Relaxed structures: NaLiC2

One point defect at a time was put into NaLiC2: C vacancy (site 3 of 3); H interstitial. The perfect cell has 24 atoms. Its lattice was held, and the atoms relaxed.

A neutral C vacancy (site 3 of 3) in NaLiC2 (C2), 24-atom cell, spin-polarized, relaxed in PBE (GPAW):
23
Lattice="0 6.1737 0 6.5156 0 -0.4645 -2.0936 -3.0869 -9.2378" pbc="T T T"
Li -1.774 1.006 -8.959
C 2.773 2.418 -8.591
C -0.531 -0.547 -8.027
C 0.492 -1.248 -7.794
C 3.58 1.909 -7.764
Li 2.302 -2.209 -7.086
Li 4.939 0.529 -6.653
Na 1.819 0.565 -6.275
Na -1.062 3.47 -6.19
C 3.529 -1.227 -5.587
C -0.061 1.579 -4.935
C 4.306 4.589 -4.66
C 0.864 1.691 -4.086
Na 5.516 0.185 -3.496
Na 2.34 3.618 -3.496
Li 5.643 3.352 -3.204
Li 2.326 0.837 -2.743
C 4.228 1.863 -2.001
C 0.7 4.759 -1.821
C 1.627 5.427 -1.281
Na 6.43 1.053 -0.68
Li 3.266 0.473 -0.374
Na 3.411 3.643 -0.406

A neutral H interstitial in NaLiC2 (C2), 24-atom cell, spin-polarized, relaxed in PBE (GPAW):
{"group": "C2", "cell": {"a": 18.944, "b": 6.174, "c": 6.532, "beta": 98.69}, "sites": [["C", "4c", 0.0221, 0.0262, 0.437], ["C", "4c", 0.0268, 0.5503, 0.9529], ["C", "4c", 0.1507, 0.0708, 0.0591], ["C", "4c", 0.1628, 0.5301, 0.5795], ["C", "4c", 0.173, 0.6523, 0.4319], ["C", "4c", 0.1962, 0.1194, 0.9443], ["H", "2a", 0, 0.0186, 0], ["Li", "4c", 0.0882, 0.8659, 0.2379], ["Li", "4c", 0.1102, 0.3605, 0.8125], ["Li", "4c", 0.2393, 0.8347, 0.2235], ["Na", "4c", 0.0744, 0.3337, 0.2781], ["Na", "4c", 0.0871, 0.8286, 0.7506], ["Na", "4c", 0.2437, 0.3514, 0.2762]]}
